Crystal record: Ba2Fe3O5 (Cmmm)

This crystal was modelled from Ba2Cu3O5 (Cmmm) by replacing Cu by Fe.

How was it computed?
The geometry is from PBEsol (VASP, 520 eV cutoff) under symmetry constraints. Values from the machine-learned potential PET-OMat-S follow a separate relaxation.

Computing times, on virtual CPUs of a shared Intel Xeon server
Method | k-points | One run
PBEsol (VASP) | 8×8×8 | 4.4 min on 8 CPUs
PET-OMat-S | n/a | under 1 s on 1 CPU
One run is the wall time to compute the 10-atom cell from scratch, at fixed geometry with those k-points, plus any analysis of its bands, orbitals and charges, which differs between methods.

PBEsol often misses the gap of magnetic compounds like this one. The density of states is a broadened average over interpolated bands, and can be 20% or more from the value at the Fermi level itself. The spins were started parallel, and another order may lie lower.

Where are the atoms?
The crystal is orthorhombic (Cmmm). Its primitive cell in fractional coordinates:
a, b, c = 3.949, 3.853, 9.719 Å; α, β, γ = 78.57°, 90°, 90°
O 0.5 0 0
O 0.5 0.7973 0.4053
O 0.5 0.2027 0.5947
O 0.5 0.5999 0.8002
O 0.5 0.4001 0.1998
Fe 0.5 0.5 0
Fe 0.5 0.698 0.6039
Fe 0.5 0.302 0.3961
Ba 0 0.8983 0.2035
Ba 0 0.1017 0.7965

What is known of its stability?
At 0 K, PET-OMat-S finds it unstable, with imaginary vibration at the zone centre (down to 100i cm⁻¹).

What does the calculation predict?
Property | Method and value
Formation energy (eV/atom) | PBEsol gives −1.723
Spin moment per atom (μB) | PBEsol gives 0.82
Volume per atom (Å³) | PBEsol gives 14.49, PET-OMat-S gives 16.42
Density of states at E_F (states/eV per atom) | PBEsol gives 0.69

It has no band gap in PBEsol, and the states at the Fermi level are mainly Fe d. PBEsol+DMFT in the program w2dynamics has no result, as its Monte Carlo chains stayed in different states.